Relaxed structures: HfGe2SiO8

One point defect at a time was put into HfGe2SiO8: O vacancy (next to 2 Ge and 1 Si); Si-on-Ge antisite. The perfect cell has 24 atoms. Its lattice was held, and the atoms relaxed.

HfGe2SiO8 (C2/m), relaxed in HSE06:
{"group": "C2/m", "cell": {"a": 8.772, "b": 5.884, "c": 4.476, "beta": 91.72}, "sites": [["Ge", "4f", 0.25, 0.25, 0.5], ["Hf", "2a", 0, 0, 0], ["O", "4i", 0.1486, 0, 0.6531], ["O", "4i", 0.1581, 0.5, 0.721], ["O", "8j", 0.0972, 0.2818, 0.1964], ["Si", "2b", 0, 0.5, 0]]}

A neutral O vacancy (next to 2 Ge and 1 Si) in HfGe2SiO8 (C2/m), 24-atom cell, relaxed in HSE06:
23
Lattice="0 5.8841 0 -4.3193 -2.942 4.409 4.452 -2.942 4.5417" pbc="T T T"
O -0.68 4.24 0.827
O -0.717 1.647 0.876
O 1.359 -0.043 1.633
Ge -1.972 1.63 2.207
Ge 2.201 -1.53 2.405
Ge 2.204 1.446 2.401
O -1.268 0.073 2.861
O 2.95 -0.026 3.362
O -1.507 2.88 3.405
O 0.816 -1.729 3.681
O 0.806 1.613 3.652
Hf -3.951 2.948 4.27
Si -0.143 2.878 4.381
Hf -0.236 -0.08 4.584
O -0.698 -1.801 5.494
O -0.686 1.661 5.503
O -2.616 -0.038 5.677
O 1.427 -0.034 5.957
Ge 2.051 1.829 6.171
O -1.194 -0.035 7.58
O 0.948 -1.722 7.899
O 0.923 -4.133 7.99
Si 0.026 -2.934 8.798

A neutral O vacancy (next to 2 Ge and 1 Si) in HfGe2SiO8 (C2/m), 24-atom cell, relaxed in PBEsol:
23
Lattice="0 5.9158 0 -4.33 -2.9579 4.4193 4.4592 -2.9579 4.5486" pbc="T T T"
O -0.65 4.269 0.832
O -0.683 1.648 0.883
O 1.351 -0.04 1.63
Ge -1.977 1.624 2.19
Ge 2.198 -1.529 2.426
Ge 2.201 1.452 2.417
O -1.26 0.066 2.874
O 3.13 2.925 3.198
O 2.938 -0.026 3.394
O -1.554 2.892 3.424
O 0.791 -1.728 3.688
O 0.787 1.624 3.662
Hf -3.919 2.959 4.25
Si -0.159 2.899 4.388
Hf -0.281 -0.074 4.619
O -0.702 -1.811 5.516
O -0.672 1.681 5.535
O -2.587 -0.031 5.655
O 1.415 -0.041 5.952
Ge 2.068 1.833 6.16
O 0.935 -1.74 7.89
O 0.922 -4.156 7.988
Si 0.037 -2.952 8.818

A neutral O vacancy (next to 2 Ge and 1 Si) in HfGe2SiO8 (C2/m), 24-atom cell, relaxed in r2SCAN:
23
Lattice="0 5.8989 0 -4.3201 -2.9495 4.4084 4.4545 -2.9495 4.5427" pbc="T T T"
O -0.668 4.252 0.834
O -0.703 1.649 0.88
O 1.355 -0.041 1.629
Ge -1.978 1.62 2.194
Ge 2.198 -1.529 2.411
Ge 2.199 1.449 2.406
O -1.261 0.064 2.868
O 2.944 -0.025 3.376
O -1.524 2.877 3.407
O 0.797 1.62 3.648
O 0.807 -1.73 3.678
Hf -3.93 2.956 4.252
Si -0.15 2.887 4.377
Hf -0.25 -0.077 4.601
O -0.699 -1.806 5.499
O -0.683 1.672 5.512
O -2.606 -0.035 5.663
O 1.426 -0.03 5.954
Ge 2.075 1.837 6.167
O -1.192 -0.034 7.586
O 0.944 -1.732 7.891
O 0.927 -4.141 7.983
Si 0.03 -2.943 8.8

A neutral Si-on-Ge antisite in HfGe2SiO8 (C2/m), 24-atom cell, relaxed in HSE06:
24
Lattice="0 5.8841 0 -4.3193 -2.942 4.409 4.452 -2.942 4.5417" pbc="T T T"
Hf 0 0 0
Si 0 2.942 0
O -0.815 1.66 0.887
O 1.359 -0.08 1.578
Ge -2.16 -1.471 2.205
Ge -2.16 1.471 2.205
Si 2.226 -1.471 2.271
Ge 2.226 1.471 2.271
O -1.258 0.001 2.896
O 3.033 -0.059 3.242
O -1.332 2.942 3.209
O 0.938 -1.648 3.575
O -3.453 -1.282 3.571
O 0.906 1.653 3.61
Si 0.066 -2.942 4.475
Hf 0.066 0 4.475
O -0.773 -1.653 5.341
O 3.586 1.282 5.38
O -0.805 1.648 5.375
O 1.465 -2.942 5.742
O -2.9 0.059 5.708
O 1.391 -0.001 6.054
O -1.226 0.08 7.373
O 0.948 -1.66 8.064

A neutral Si-on-Ge antisite in HfGe2SiO8 (C2/m), 24-atom cell, relaxed in PBEsol:
24
Lattice="0 5.9158 0 -4.33 -2.9579 4.4193 4.4592 -2.9579 4.5486" pbc="T T T"
Hf 0 0 0
Si 0 2.958 0
O -0.81 1.664 0.891
O 1.357 -0.085 1.575
Ge -2.165 -1.479 2.21
Ge -2.165 1.479 2.21
Si 2.23 -1.479 2.274
Ge 2.23 1.479 2.274
O -1.255 0.001 2.906
O -1.339 2.957 3.226
O 3.036 -0.064 3.256
O 0.934 -1.653 3.581
O -3.465 -1.293 3.582
O 0.901 1.656 3.617
Si 0.065 -2.958 4.484
Hf 0.065 0 4.484
O -0.772 -1.656 5.351
O 3.594 1.293 5.386
O -0.804 1.653 5.387
O 1.468 -2.957 5.742
O -2.907 0.064 5.712
O 1.384 -0.001 6.062
O -1.228 0.085 7.393
O 0.94 -1.664 8.077

A neutral Si-on-Ge antisite in HfGe2SiO8 (C2/m), 24-atom cell, relaxed in r2SCAN:
24
Lattice="0 5.8989 0 -4.3201 -2.9495 4.4084 4.4545 -2.9495 4.5427" pbc="T T T"
Hf 0 0 0
Si 0 2.949 0
O -0.814 1.663 0.889
O 1.359 -0.082 1.576
Ge -2.16 -1.475 2.204
Ge -2.16 1.475 2.204
Si 2.227 -1.475 2.271
Ge 2.227 1.475 2.271
O -1.257 0.001 2.899
O 3.036 -0.06 3.249
O -1.331 2.949 3.214
O 0.938 -1.651 3.573
O -3.454 -1.286 3.569
O 0.906 1.656 3.609
Si 0.067 -2.949 4.476
Hf 0.067 0 4.476
O -0.771 -1.656 5.343
O 3.589 1.286 5.382
O -0.804 1.651 5.378
O 1.466 -2.949 5.737
O -2.902 0.06 5.702
O 1.391 -0.001 6.052
O -1.224 0.082 7.375
O 0.949 -1.663 8.062
